Relaxed structures: MnCo2Si

In MnCo2Si, one Si atom in 8 was replaced by Ag or Au. All runs used one cell of 32 atoms, in which the atoms and the lattice relaxed.

MnCo2Si (Fm-3m), spin-polarized, relaxed in BEEF-vdW (VASP):
{"group": "Fm-3m", "cell": {"a": 5.634}, "sites": [["Co", "8c", 0.25, 0.25, 0.25], ["Mn", "4a", 0, 0, 0], ["Si", "4b", 0, 0, 0.5]]}

Ag substituting for Si in MnCo2Si (Fm-3m), 1 in 8, spin-polarized, relaxed in r2SCAN (VASP):
{"group": "Fm-3m", "cell": {"a": 11.226}, "sites": [["Ag", "4b", 0, 0, 0.5], ["Co", "32f", 0.1247, 0.1247, 0.1247], ["Co", "32f", 0.1311, 0.1311, 0.3689], ["Mn", "8c", 0.25, 0.25, 0.25], ["Mn", "24e", 0, 0, 0.2517], ["Si", "4a", 0, 0, 0], ["Si", "24d", 0, 0.25, 0.25]]}

Ag substituting for Si in MnCo2Si (Fm-3m), 1 in 8, spin-polarized, relaxed in PBEsol (VASP):
{"group": "Fm-3m", "cell": {"a": 11.161}, "sites": [["Ag", "4b", 0, 0, 0.5], ["Co", "32f", 0.1243, 0.1243, 0.1243], ["Co", "32f", 0.1312, 0.1312, 0.3688], ["Mn", "8c", 0.25, 0.25, 0.25], ["Mn", "24e", 0, 0, 0.2526], ["Si", "4a", 0, 0, 0], ["Si", "24d", 0, 0.25, 0.25]]}

Ag substituting for Si in MnCo2Si (Fm-3m), 1 in 8, spin-polarized, relaxed in BEEF-vdW (VASP):
{"group": "Fm-3m", "cell": {"a": 11.322}, "sites": [["Ag", "4b", 0, 0, 0.5], ["Co", "32f", 0.1243, 0.1243, 0.1243], ["Co", "32f", 0.1314, 0.1314, 0.3686], ["Mn", "8c", 0.25, 0.25, 0.25], ["Mn", "24e", 0, 0, 0.2521], ["Si", "4a", 0, 0, 0], ["Si", "24d", 0, 0.25, 0.25]]}

Au substituting for Si in MnCo2Si (Fm-3m), 1 in 8, spin-polarized, relaxed in r2SCAN (VASP):
{"group": "Fm-3m", "cell": {"a": 11.269}, "sites": [["Au", "4b", 0, 0, 0.5], ["Co", "32f", 0.125, 0.125, 0.125], ["Co", "32f", 0.1291, 0.1291, 0.3709], ["Mn", "8c", 0.25, 0.25, 0.25], ["Mn", "24e", 0, 0, 0.2492], ["Si", "4a", 0, 0, 0], ["Si", "24d", 0, 0.25, 0.25]]}

Au substituting for Si in MnCo2Si (Fm-3m), 1 in 8, spin-polarized, relaxed in PBEsol (VASP):
{"group": "Fm-3m", "cell": {"a": 11.17}, "sites": [["Au", "4b", 0, 0, 0.5], ["Co", "32f", 0.1242, 0.1242, 0.1242], ["Co", "32f", 0.1317, 0.1317, 0.3683], ["Mn", "8c", 0.25, 0.25, 0.25], ["Mn", "24e", 0, 0, 0.2529], ["Si", "4a", 0, 0, 0], ["Si", "24d", 0, 0.25, 0.25]]}

Au substituting for Si in MnCo2Si (Fm-3m), 1 in 8, spin-polarized, relaxed in BEEF-vdW (VASP):
{"group": "Fm-3m", "cell": {"a": 11.331}, "sites": [["Au", "4b", 0, 0, 0.5], ["Co", "32f", 0.1242, 0.1242, 0.1242], ["Co", "32f", 0.1318, 0.1318, 0.3681], ["Mn", "8c", 0.25, 0.25, 0.25], ["Mn", "24e", 0, 0, 0.2524], ["Si", "4a", 0, 0, 0], ["Si", "24d", 0, 0.25, 0.25]]}
